Computed properties of K2NaOI (P4/mmm)

The starting structure is a calculated one from the Alexandria database (agm001645695).

How was it computed?
Structure relaxed by HSE06 in the program VASP. Also run on that structure: rSCAN (VASP). Relaxed separately: r2SCAN (VASP) and the machine-learned potential SevenNet-l3i5.

Computing times, on virtual CPUs of a shared AMD EPYC server
Method | k-points | One run
HSE06 (VASP) | 4×4×5 | 6 min on 12 CPUs
r2SCAN (VASP) | 5×5×6 | 75 s on 1 CPU
rSCAN (VASP) | 5×5×6 | 2.2 min on 1 CPU
TASK (VASP) | 5×5×6 | 6.1 min on 1 CPU
HSE12s (VASP) | 3×3×3 | 2.9 min on 1 CPU
SevenNet-l3i5 | n/a | under 1 s on 1 CPU
One run is the wall time to compute the 5-atom cell from scratch, at fixed geometry with those k-points, plus any analysis of its bands, orbitals and charges, which differs between methods. Semilocal runs correct the energies, forces and stresses of HSE06 (VASP) for a coarse k-mesh, and a single run's time leaves them out.

Spin-orbit coupling is left out of the properties listed below, though the crystal holds I. The formation energy's elemental references include the I2 molecule.

Where are the atoms?
The crystal is tetragonal (P4/mmm). Its primitive cell in POSCAR format:
K2NaOI
1.0
5.4569 0 0
0 5.4569 0
0 0 4.5885
O Na K I
1 1 2 1
Direct
0 0 0.5
0 0 0
0 0.5 0.5
0.5 0 0.5
0.5 0.5 0

K has 4 I at 3.56 and 2 O at 2.73 Å.

What does the calculation predict?
Band gap (eV): HSE06 gives 2.51, r2SCAN gives 1.76, rSCAN gives 1.70
Formation energy (eV/atom): HSE06 gives −1.314, r2SCAN gives −1.478, SevenNet-l3i5 gives −1.300
Volume per atom (Å³): HSE06 gives 27.33, r2SCAN gives 26.96, SevenNet-l3i5 gives 28.20
Bulk modulus (GPa): SevenNet-l3i5 gives 16
Harmonic-mean electron mass (m_e): r2SCAN gives 0.359
Shear modulus (GPa): SevenNet-l3i5 gives 13
Debye temperature from elasticity (K): SevenNet-l3i5 gives 228
Highest TO phonon at Γ (cm⁻¹): SevenNet-l3i5 gives 299

In HSE06 the gap is direct; the valence edge is mainly O p. TASK in the program VASP disagrees on the band gap, giving 3.48 eV.

What is known of its stability?
At 0 K, PBEsol in the program VASP finds no imaginary vibration at the zone centre.